Relaxed structures: CaZn2AsSb

Films of CaZn2AsSb with (11-20) faces were cut to different thicknesses. Each has the bulk's composition, and bare surfaces. The in-plane lattice was held at the bulk's, and all atoms relaxed.

The (11-20) surface of CaZn2AsSb (P3m1), 4.3 Å film, relaxed in PBEsol (VASP):
10
Lattice="7.1496 0 0 0 7.3958 0 0 0 15.1353" pbc="T T F"
Sb 1.857 6.161 6.079
As 5.278 1.267 6.475
Ca 7.099 3.62 6.859
Zn 4.432 6.377 6.871
Zn 2.782 1.064 7.021
Zn 2.782 4.762 8.115
Zn 4.432 2.679 8.264
Ca 7.099 7.317 8.276
As 5.278 4.965 8.66
Sb 1.857 2.463 9.057

The (11-20) surface of CaZn2AsSb (P3m1), 6.4 Å film, relaxed in PBEsol (VASP):
15
Lattice="7.1496 0 0 0 7.3958 0 0 0 17.2706" pbc="T T F"
Sb 1.904 6.109 6.165
As 5.281 1.214 6.449
Ca 6.969 3.638 6.584
Zn 2.844 1.094 6.745
Zn 4.419 6.346 6.929
Zn 4.728 2.295 8.635
Sb 1.843 2.635 8.635
As 5.365 4.828 8.635
Zn 2.472 5.217 8.635
Ca 7.104 7.391 8.635
Zn 4.419 6.346 10.342
Zn 2.844 1.094 10.525
Ca 6.969 3.638 10.687
As 5.281 1.214 10.822
Sb 1.904 6.109 11.105

The (11-20) surface of CaZn2AsSb (P3m1), 8.5 Å film, relaxed in PBEsol (VASP):
20
Lattice="7.1496 0 0 0 7.3958 0 0 0 19.4059" pbc="T T F"
Sb 1.925 6.075 6.095
As 5.221 1.277 6.495
Ca 7.002 3.665 6.69
Zn 2.789 1.056 6.79
Zn 4.427 6.362 6.916
Ca 7.077 7.378 8.424
Zn 2.668 5.015 8.453
Zn 4.627 2.427 8.635
Sb 1.82 2.529 8.709
As 5.342 4.894 8.677
As 5.342 1.196 10.728
Sb 1.82 6.227 10.697
Zn 4.627 6.125 10.771
Zn 2.668 1.317 10.953
Ca 7.077 3.68 10.982
Zn 4.427 2.664 12.49
Zn 2.789 4.754 12.616
Ca 7.002 7.363 12.716
As 5.221 4.975 12.911
Sb 1.925 2.377 13.311
